Relaxed structures: Ta2NbN3

Superlattices of Ta2NbN3 and Ta2VN3 were built with (0001) interfaces. Each has n planes of Nb and then n of V, and n was varied. Each stands free: its atoms and lattice relaxed, so the two kinds of layer share one in-plane lattice. The two pure crystals are given unstrained, in the same structure.

Ta4NbVN6 (P-6), 2 + 2 superlattice, relaxed in PBEsol (Quantum ESPRESSO):
{"group": "P-6", "cell": {"a": 5.135, "c": 11.423}, "sites": [["N", "3j", 0.3266, 0.0574, 0], ["N", "3k", 0.3357, 0.0608, 0.5], ["N", "6l", 0.3316, 0.0591, 0.2453], ["Nb", "2g", 0, 0, 0.3719], ["Ta", "1c", "1/3", "2/3", 0], ["Ta", "1d", "1/3", "2/3", 0.5], ["Ta", "2h", "1/3", "2/3", 0.2478], ["Ta", "2i", "2/3", "1/3", 0.123], ["Ta", "2i", "2/3", "1/3", 0.373], ["V", "2g", 0, 0, 0.1217]]}
